Computed properties of SrCaAg2 (P4/mmm)

The starting structure is a calculated one from the Alexandria database (agm003166764).

Structure relaxed by r2SCAN in our DFT code. Also run on that structure: the hybrid HSE06 (our DFT code). Relaxed separately: PBEsol (our DFT code) and the machine-learned potential PET-MAD-S 1.6.

Computing times, on virtual CPUs of a shared AMD EPYC server
Method | k-points | One run
r2SCAN (our DFT code) | 10×10×5 | 39 s on 1 CPU
r2SCAN (VASP) | 10×10×5 | not given
PBEsol (our DFT code) | 10×10×5 | 21 s on 1 CPU
OFR2 (VASP) | 10×10×5 | not given
HLE17 (VASP) | 10×10×5 | not given
r2SCAN+D3(BJ)-ATM (our DFT code) | 10×10×5 | 33 s on 1 CPU
HSE06 (our DFT code) | 10×10×5 | 42 s on 6 CPUs
PET-MAD-S 1.6 | n/a | under 1 s on 1 CPU
One run is the wall time to compute the 4-atom cell from scratch, at fixed geometry with those k-points, plus any analysis of its bands, orbitals and charges, which differs between methods.

The Fermi velocity is from interpolated bands, which at times puts it 10 to 20% too low. HSE06 tends to make a metal's bands too wide and its moments too large, so a GGA is often nearer to measurement. The density of states is a broadened average over interpolated bands, and can be 20% or more from the value at the Fermi level itself.

Tetragonal, P4/mmm (No. 123), with a = 3.806 Å, c = 7.521 Å
Ca 1b (0, 0, 1/2)
Sr 1a (0, 0, 0)
Ag 2h (1/2, 1/2, 0.279)

Property | Method and value
Formation energy (eV/atom) | r2SCAN gives −0.257, PBEsol gives −0.259, PET-MAD-S 1.6 gives −0.259
Volume per atom (Å³) | r2SCAN gives 27.24, PBEsol gives 26.12, PET-MAD-S 1.6 gives 27.10
Bulk modulus (GPa) | PBEsol gives 37, PET-MAD-S 1.6 gives 38
Density of states at E_F (states/eV per atom) | r2SCAN gives 0.75, HSE06 gives 0.69, PBEsol gives 0.76
Shear modulus (GPa) | PBEsol gives 18, PET-MAD-S 1.6 gives 16
Debye temperature from elasticity (K) | PBEsol gives 204, PET-MAD-S 1.6 gives 192
Highest phonon at Γ (cm⁻¹) | PBEsol gives 173, PET-MAD-S 1.6 gives 175
Mean Fermi velocity (10⁵ m/s) | r2SCAN gives 5.1, HSE06 gives 5.6, PBEsol gives 4.9

It has no band gap in r2SCAN. It has none in HSE06 either.

At 0 K, PBEsol finds no imaginary vibration at the zone centre.